Ca2SbPO6 (Fm-3m)

This crystal was derived from Ba2SbPO6 (R-3; itself made from Ba2BiTaO6 by substitution) by replacing Ba by Ca.

PBE: plane-wave DFT (ABINIT), gave the structure
PBE0@PBE: hybrid DFT (GPAW), at the PBE geometry
MACE-MPA-0: machine-learned potential, relaxed for itself
r2SCAN: meta-GGA DFT (VASP), relaxed for itself

Computing times, on virtual CPUs of a shared server
Method | k-points | One run
PBE (ABINIT) | 5×5×5 | 4 min on 4 CPUs
r2SCAN (VASP) | 5×5×5 | not given
PBE0@PBE (GPAW) | 3×3×3 | not given
MACE-MPA-0 | n/a | under 1 s on 1 CPU
One run is the wall time to compute the 10-atom cell from scratch, at fixed geometry with those k-points, plus any analysis of its bands, orbitals and charges, which differs between methods.

A machine-learned potential finds that this structure, once disturbed, distorts and gains at least 187 meV per atom. The PBE0@PBE k-mesh misses a band edge, which was reached by a step of 0.44 eV along the PBE bands. The formation energy's elemental references include orthorhombic P.

The crystal is cubic, Fm-3m (No. 225), with a = 7.872 Å. Its sites are O 24e (0, 0, 0.220); P 4a (0, 0, 0); Sb 4b (0, 0, 1/2); Ca 8c (1/4, 1/4, 1/4). Sb has 6 O at 2.20 Å; P has 6 O at 1.73 Å.

Band gap (eV): PBE gives 2.05, PBE0@PBE gives 3.72, r2SCAN gives 2.31
Formation energy (eV/atom): PBE gives −1.981, MACE-MPA-0 gives −2.137
Volume per atom (Å³): PBE gives 12.20, MACE-MPA-0 gives 12.37, r2SCAN gives 11.82

In PBE the gap is indirect.

At 0 K, MACE-MPA-0 finds it unstable against strain.